Relaxed structures: WMoSe2Te2

In WMoSe2Te2, every Mo atom was replaced by Ti or Re. Each began in the structure of WMoSe2Te2, and the atoms and the lattice relaxed within its symmetry.

WTiSe2Te2 (P-6m2), relaxed in PBE+D3(BJ) (VASP):
{"group": "P-6m2", "cell": {"a": 3.479, "c": 12.843}, "sites": [["Se", "2h", "1/3", "2/3", 0.3756], ["Te", "2i", "2/3", "1/3", 0.1429], ["Ti", "1f", "2/3", "1/3", 0.5], ["W", "1c", "1/3", "2/3", 0]]}

WReSe2Te2 (P-6m2), spin-polarized, unstable to distortion according to a learned potential, relaxed in PBE+D3(BJ) (VASP):
{"group": "P-6m2", "cell": {"a": 3.453, "c": 12.935}, "sites": [["Re", "1f", "2/3", "1/3", 0.5], ["Se", "2h", "1/3", "2/3", 0.3808], ["Te", "2i", "2/3", "1/3", 0.1427], ["W", "1c", "1/3", "2/3", 0]]}
